Orthorhombic Lu3FeO6 from first principles

This crystal was derived from La3FeO6 (Cmc21) by replacing La by Lu.

VASP relaxed the cell in r2SCAN, with PBE PAW potentials (O, Fe, Lu), a 520 eV cutoff, Gaussian smearing of 0.02 eV. That geometry also served for the hybrid HSE06 (VASP). A copy was also relaxed with PBEsol (VASP).

Computing times, on virtual CPUs of a shared Intel Xeon server
Method | k-points | One run
r2SCAN (VASP) | 3×3×4 | not given
PBEsol (VASP) | 3×3×4 | not given
LAK (VASP) | 3×3×4 | not given
TASK (VASP) | 3×3×4 | not given
LC-ωPBE (VASP) | 2×2×2 | not given
HSE06 (VASP) | 2×2×2 | not given
PBEsol+DMFT (w2dynamics) | 6×6×6 | 16 min on 8 CPUs
One run is the wall time to compute the 20-atom cell from scratch, at fixed geometry with those k-points, plus any analysis of its bands, orbitals and charges, which differs between methods. DMFT's k-points and times are for primitive cells, which can have fewer atoms, and one run covers its bands and all the iterations of its loop.

The spins were started parallel, and another order may lie lower.

The crystal is orthorhombic (Cmc21). Its primitive cell in extended XYZ format, in Å:
20
Lattice="4.3423 -5.4298 0 4.3423 5.4298 0 0 0 5.3537" pbc="T T T"
O 4.342 -2.36 3.855
O 4.342 2.36 1.178
O 4.342 -0.399 1.223
O 4.342 0.399 3.9
O 5.734 -2.878 1.354
O 2.95 2.878 4.031
O 2.95 -2.878 1.354
O 5.734 2.878 4.031
O 1.4 0.202 4.09
O 7.285 -0.202 1.413
O 7.285 0.202 4.09
O 1.4 -0.202 1.413
Fe 4.342 -2.094 0.359
Fe 4.342 2.094 3.036
Lu 4.342 -4.327 2.62
Lu 4.342 4.327 5.297
Lu 6.01 -1.138 2.89
Lu 2.675 1.138 0.213
Lu 2.675 -1.138 2.89
Lu 6.01 1.138 0.213

Method | Band gap (eV) | Formation energy (eV/atom) | Spin moment per atom (μB) | Volume per atom (Å³)
r2SCAN | 2.25 | −3.334 | 0.50 | 12.62
HSE06 | 4.09 | n/a | 0.50 | n/a
PBEsol | 1.28 | −3.039 | 0.50 | 12.40

In r2SCAN the valence edge is mainly O p and Fe d; the conduction edge is mainly Fe d. LC-ωPBE typically makes a semiconductor's gap 4.5 eV too wide. The hybrid LC-ωPBE in the program VASP disagrees on the band gap, giving 9.43 eV. Dynamical mean-field theory (PBEsol+DMFT in w2dynamics; U = 7.2 eV and J = 0.82 eV on Fe d; a static U of 8 eV on O p; no 4f states) describes the paramagnet at 600 K. Such results depend on U and J, and a gap is typically 0.6 eV off. The paramagnet is an insulator, whose states are 38% Fe d just below the gap and 78% just above. It has a gap of about 4.2 eV and unscreened d moments of up to 4.6 μB.

At 0 K, the machine-learned potential PET-OMat-S finds no imaginary vibration in a supercell of 40 atoms.